Relaxed structures: Zn8S5Se3

Biaxial strain was applied to Zn8S5Se3 in the (0001) plane. Positive strain is tensile. The atoms and the rest of the lattice relaxed, so that the only stress is the imposed one.

Zn8S5Se3 (P3m1), +1% biaxial strain in the (0001) plane, relaxed in PBEsol (VASP):
{"group": "P3m1", "cell": {"a": 3.9, "c": 25.115}, "sites": [["S", "1a", 0, 0, 0.0891], ["S", "1a", 0, 0, 0.5943], ["S", "1b", "1/3", "2/3", 0.4733], ["S", "1b", "1/3", "2/3", 0.8472], ["S", "1c", "2/3", "1/3", 0.9681], ["Se", "1b", "1/3", "2/3", 0.2145], ["Se", "1c", "2/3", "1/3", 0.3462], ["Se", "1c", "2/3", "1/3", 0.7197], ["Zn", "1a", 0, 0, 0.5016], ["Zn", "1a", 0, 0, 0.9964], ["Zn", "1b", "1/3", "2/3", 0.1172], ["Zn", "1b", "1/3", "2/3", 0.381], ["Zn", "1b", "1/3", "2/3", 0.7547], ["Zn", "1c", "2/3", "1/3", 0.2491], ["Zn", "1c", "2/3", "1/3", 0.6225], ["Zn", "1c", "2/3", "1/3", 0.8755]]}

Zn8S5Se3 (P3m1), +2% biaxial strain in the (0001) plane, relaxed in PBEsol (VASP):
{"group": "P3m1", "cell": {"a": 3.938, "c": 24.961}, "sites": [["S", "1a", 0, 0, 0.0894], ["S", "1a", 0, 0, 0.5947], ["S", "1b", "1/3", "2/3", 0.4736], ["S", "1b", "1/3", "2/3", 0.8475], ["S", "1c", "2/3", "1/3", 0.9684], ["Se", "1b", "1/3", "2/3", 0.2148], ["Se", "1c", "2/3", "1/3", 0.3465], ["Se", "1c", "2/3", "1/3", 0.7201], ["Zn", "1a", 0, 0, 0.5013], ["Zn", "1a", 0, 0, 0.9961], ["Zn", "1b", "1/3", "2/3", 0.1168], ["Zn", "1b", "1/3", "2/3", 0.3806], ["Zn", "1b", "1/3", "2/3", 0.7544], ["Zn", "1c", "2/3", "1/3", 0.2487], ["Zn", "1c", "2/3", "1/3", 0.6222], ["Zn", "1c", "2/3", "1/3", 0.8752]]}

Zn8S5Se3 (P3m1), +3% biaxial strain in the (0001) plane, relaxed in PBEsol (VASP):
{"group": "P3m1", "cell": {"a": 3.977, "c": 24.81}, "sites": [["S", "1a", 0, 0, 0.0897], ["S", "1a", 0, 0, 0.595], ["S", "1b", "1/3", "2/3", 0.4739], ["S", "1b", "1/3", "2/3", 0.8478], ["S", "1c", "2/3", "1/3", 0.9687], ["Se", "1b", "1/3", "2/3", 0.2152], ["Se", "1c", "2/3", "1/3", 0.3469], ["Se", "1c", "2/3", "1/3", 0.7205], ["Zn", "1a", 0, 0, 0.5011], ["Zn", "1a", 0, 0, 0.9958], ["Zn", "1b", "1/3", "2/3", 0.1166], ["Zn", "1b", "1/3", "2/3", 0.3803], ["Zn", "1b", "1/3", "2/3", 0.754], ["Zn", "1c", "2/3", "1/3", 0.2484], ["Zn", "1c", "2/3", "1/3", 0.6219], ["Zn", "1c", "2/3", "1/3", 0.8748]]}

Zn8S5Se3 (P3m1), +3% biaxial strain in the (0001) plane, other dimensions held, relaxed in PBEsol (VASP):
{"group": "P3m1", "cell": {"a": 3.977, "c": 25.275}, "sites": [["S", "1a", 0, 0, 0.0893], ["S", "1a", 0, 0, 0.5944], ["S", "1b", "1/3", "2/3", 0.4733], ["S", "1b", "1/3", "2/3", 0.8472], ["S", "1c", "2/3", "1/3", 0.9682], ["Se", "1b", "1/3", "2/3", 0.2149], ["Se", "1c", "2/3", "1/3", 0.3465], ["Se", "1c", "2/3", "1/3", 0.7201], ["Zn", "1a", 0, 0, 0.5014], ["Zn", "1a", 0, 0, 0.9963], ["Zn", "1b", "1/3", "2/3", 0.1172], ["Zn", "1b", "1/3", "2/3", 0.3806], ["Zn", "1b", "1/3", "2/3", 0.7544], ["Zn", "1c", "2/3", "1/3", 0.2488], ["Zn", "1c", "2/3", "1/3", 0.6224], ["Zn", "1c", "2/3", "1/3", 0.8753]]}
